Relaxed structures: LiMnAs

One point defect at a time was put into LiMnAs: As-on-Mn antisite; As vacancy. The perfect cell has 24 atoms. Its lattice was held, and the atoms relaxed.

A neutral As vacancy in LiMnAs (P4/nmm), 24-atom cell, spin-polarized, not the ground state, relaxed in PBEsol (VASP):
{"group": "I4mm", "cell": {"a": 7.648, "c": 12.274}, "sites": [["As", "2a", 0, 0, 0.1326], ["As", "4b", 0, 0.5, 0.1406], ["As", "8c", 0.2478, 0.2478, 0.3629], ["Li", "8d", 0, 0.2461, 0.5047], ["Li", "8d", 0, 0.2528, 0.0009], ["Mn", "8d", 0, 0.2338, 0.7442], ["Mn", "8d", 0, 0.2447, 0.2499]]}
